Relaxed structures: BaPd2P

One point defect at a time was put into BaPd2P: O interstitial; C interstitial. The perfect cell has 32 atoms. Its lattice was held, and the atoms relaxed.

A neutral O interstitial in BaPd2P (I41/amd), 32-atom cell, relaxed in r2SCAN:
33
Lattice="-5.1701 5.1701 0 -5.1701 -5.1701 0 -5.1701 0 15.4763" pbc="T T T"
P -4.978 -0.19 0.014
P -5.206 4.98 0.014
Ba -2.507 2.362 0.119
Pd -5.032 -4.083 1.945
Pd -4.881 -1.497 1.929
Pd -5.151 1.087 1.945
Pd -5.303 3.673 1.929
Ba -7.677 -0.022 3.832
P -5.037 -2.772 3.87
Ba -2.507 -0.121 3.869
P -5.147 2.398 3.87
Pd -8.972 -2.511 5.74
Pd -6.382 -2.511 5.74
Pd -8.97 2.666 5.842
Pd -6.384 2.666 5.842
P -7.677 -2.282 7.651
Ba -10.257 0.199 7.707
Ba -5.097 0.199 7.707
P -7.677 2.992 7.768
Pd -7.677 -0.826 9.509
Pd -7.677 -3.375 9.591
Pd -7.677 1.76 9.734
Pd -7.677 4.388 9.687
Ba -10.183 -2.525 11.594
P -7.677 0.316 11.558
Ba -10.34 2.645 11.594
O -7.677 -3.491 11.833
P -12.847 0.026 11.826
Pd -8.979 0.058 13.48
Pd -6.374 0.058 13.48
Pd -14.161 -0.457 13.648
Pd -11.533 -0.457 13.648
Ba -12.847 2.4 15.236

A neutral O interstitial in BaPd2P (I41/amd), 32-atom cell, relaxed in PBEsol:
33
Lattice="-5.1404 5.1404 0 -5.1404 -5.1404 0 -5.1404 0 15.301" pbc="T T T"
P -4.939 -0.191 0.008
P -5.186 4.949 0.008
Ba -2.492 2.324 0.123
Pd -4.996 -4.073 1.926
Pd -4.824 -1.501 1.898
Pd -5.129 1.068 1.926
Pd -5.301 3.639 1.898
P -5 -2.764 3.826
Ba -2.492 -0.132 3.826
Ba -7.633 -0.014 3.792
P -5.124 2.376 3.826
Pd -8.919 -2.497 5.672
Pd -6.346 -2.497 5.672
Pd -8.92 2.656 5.785
Pd -6.345 2.656 5.785
P -7.633 -2.28 7.571
Ba -10.201 0.199 7.617
Ba -5.065 0.199 7.617
P -7.633 2.993 7.684
Pd -7.633 -0.79 9.37
Pd -7.633 -3.33 9.523
Pd -7.633 1.78 9.636
Pd -7.633 4.393 9.561
P -7.633 0.322 11.418
Ba -10.132 -2.509 11.458
Ba -10.274 2.631 11.458
O -7.633 -3.444 11.741
P -12.773 0.036 11.696
Pd -8.93 0.054 13.314
Pd -6.335 0.054 13.314
Pd -14.08 -0.489 13.499
Pd -11.466 -0.489 13.499
Ba -12.773 2.38 15.045

A neutral C interstitial in BaPd2P (I41/amd), 32-atom cell, relaxed in r2SCAN:
33
Lattice="-5.1701 5.1701 0 -5.1701 -5.1701 0 -5.1701 0 15.4763" pbc="T T T"
Ba -7.724 -2.521 0.096
Ba -7.724 2.521 0.096
P -9.608 0 0.214
Pd -5.168 -1.286 1.934
Pd -5.168 1.286 1.934
Pd -5.284 -3.873 1.955
Pd -5.284 3.873 1.955
Ba -7.827 0 3.826
P -5.323 -2.563 3.871
Ba -2.679 0 3.876
P -5.323 2.563 3.871
Pd -9.206 -2.528 5.808
Pd -6.62 -2.499 5.801
Pd -9.206 2.528 5.808
Pd -6.62 2.499 5.801
Ba -10.4 0 7.657
Ba -5.231 0 7.724
P -7.901 -2.579 7.751
P -7.901 2.579 7.751
Pd -7.696 -3.876 9.653
Pd -7.688 -1.276 9.683
Pd -7.688 1.276 9.683
Pd -7.696 3.876 9.653
Ba -10.293 -2.441 11.54
Ba -10.293 2.441 11.54
P -12.854 0 11.58
P -7.511 0 11.673
C -6.064 0 12.615
Pd -14.476 0 13.191
Pd -8.927 0 13.542
Pd -11.731 0 13.606
Pd -6.417 0 14.559
P -10.264 0 15.441

A neutral C interstitial in BaPd2P (I41/amd), 32-atom cell, relaxed in PBEsol:
33
Lattice="-5.1404 5.1404 0 -5.1404 -5.1404 0 -5.1404 0 15.301" pbc="T T T"
Ba -7.687 -2.534 0.09
Ba -7.687 2.534 0.09
P -9.464 0 0.218
Pd -5.293 -3.852 1.885
Pd -5.139 -1.279 1.918
Pd -5.139 1.279 1.918
Pd -5.293 3.852 1.885
P -5.303 -2.576 3.812
Ba -7.797 0 3.756
Ba -2.663 0 3.822
P -5.303 2.576 3.812
Pd -9.17 -2.476 5.738
Pd -6.598 -2.492 5.723
Pd -9.17 2.476 5.738
Pd -6.598 2.492 5.723
Ba -10.339 0 7.577
Ba -5.211 0 7.626
P -7.871 -2.56 7.658
P -7.871 2.56 7.658
Pd -7.645 -3.854 9.539
Pd -7.645 3.854 9.539
Pd -7.621 -1.271 9.572
Pd -7.621 1.271 9.572
Ba -10.234 -2.432 11.414
Ba -10.234 2.432 11.414
P -12.775 0 11.454
P -7.462 0 11.544
C -6.03 0 12.523
Pd -14.386 0 13.065
Pd -8.859 0 13.404
Pd -11.66 0 13.473
Pd -6.344 0 14.47
P -10.188 0 15.275
